Relaxed structures: Ge5Si3

One point defect at a time was put into Ge5Si3: Ge-on-Si antisite (site 2 of 3); Si vacancy (site 3 of 3); Ge vacancy (site 2 of 5). The perfect cell has 32 atoms. Its lattice was held, and the atoms relaxed.

Ge5Si3 (P3m1), relaxed in PBE (GPAW):
{"group": "P3m1", "cell": {"a": 3.986, "c": 13.087}, "sites": [["Ge", "1a", 0, 0, 0.0968], ["Ge", "1a", 0, 0, 0.5922], ["Ge", "1a", 0, 0, 0.9068], ["Ge", "1b", "1/3", "2/3", 0.8405], ["Ge", "1c", "2/3", "1/3", 0.3453], ["Si", "1a", 0, 0, 0.4068], ["Si", "1b", "1/3", "2/3", 0.6537], ["Si", "1c", "2/3", "1/3", 0.158]]}

A neutral Ge-on-Si antisite (site 2 of 3) in Ge5Si3 (P3m1), 32-atom cell, relaxed in PBE (GPAW):
{"group": "P3m1", "cell": {"a": 7.971, "c": 13.087}, "sites": [["Ge", "1a", 0, 0, 0.1559], ["Ge", "1a", 0, 0, 0.3459], ["Ge", "1b", "1/3", "2/3", 0.0933], ["Ge", "1b", "1/3", "2/3", 0.4078], ["Ge", "1b", "1/3", "2/3", 0.9033], ["Ge", "1c", "2/3", "1/3", 0.6555], ["Ge", "3d", 0, 0.5, 0.1596], ["Ge", "3d", 0.1667, 0.3334, 0.6548], ["Ge", "3d", 0.3337, 0.1669, 0.9029], ["Ge", "3d", 0.3342, 0.1671, 0.0926], ["Ge", "3d", 0.3379, 0.169, 0.4089], ["Si", "1b", "1/3", "2/3", 0.5932], ["Si", "1c", "2/3", "1/3", 0.842], ["Si", "3d", 0.1667, 0.3334, 0.8421], ["Si", "3d", 0.334, 0.167, 0.5938], ["Si", "3d", 0.5001, 0.0002, 0.3464]]}

A neutral Si vacancy (site 3 of 3) in Ge5Si3 (P3m1), 32-atom cell, relaxed in PBE (GPAW):
{"group": "P3m1", "cell": {"a": 7.971, "c": 13.087}, "sites": [["Ge", "1a", 0, 0, 0.6788], ["Ge", "1b", "1/3", "2/3", 0.1594], ["Ge", "1c", "2/3", "1/3", 0.0939], ["Ge", "1c", "2/3", "1/3", 0.4058], ["Ge", "1c", "2/3", "1/3", 0.9036], ["Ge", "3d", 0.1651, 0.3303, 0.4109], ["Ge", "3d", 0.1654, 0.3309, 0.8967], ["Ge", "3d", 0.1662, 0.3323, 0.0884], ["Ge", "3d", 0.3315, 0.1657, 0.1584], ["Ge", "3d", 0.5, 0.0001, 0.6528], ["Si", "1b", "1/3", "2/3", 0.3508], ["Si", "1c", "2/3", "1/3", 0.5914], ["Si", "3d", 0.1623, 0.3247, 0.5988], ["Si", "3d", 0.3319, 0.1659, 0.3462], ["Si", "3d", 0.5012, 0.0025, 0.8393]]}

A neutral Ge vacancy (site 2 of 5) in Ge5Si3 (P3m1), 32-atom cell, spin-polarized, relaxed in PBE (GPAW):
{"group": "P3m1", "cell": {"a": 7.971, "c": 13.087}, "sites": [["Ge", "1a", 0, 0, 0.0527], ["Ge", "1a", 0, 0, 0.4108], ["Ge", "1b", "1/3", "2/3", 0.656], ["Ge", "1c", "2/3", "1/3", 0.1591], ["Ge", "3d", 0.0008, 0.5004, 0.9066], ["Ge", "3d", 0.0009, 0.5004, 0.407], ["Ge", "3d", 0.0048, 0.5024, 0.0961], ["Ge", "3d", 0.1579, 0.3158, 0.1553], ["Ge", "3d", 0.3342, 0.1671, 0.6596], ["Si", "1a", 0, 0, 0.5966], ["Si", "1b", "1/3", "2/3", 0.8436], ["Si", "1c", "2/3", "1/3", 0.346], ["Si", "3d", 0.0003, 0.5001, 0.5943], ["Si", "3d", 0.1648, 0.3297, 0.344], ["Si", "3d", 0.3303, 0.1652, 0.8478]]}
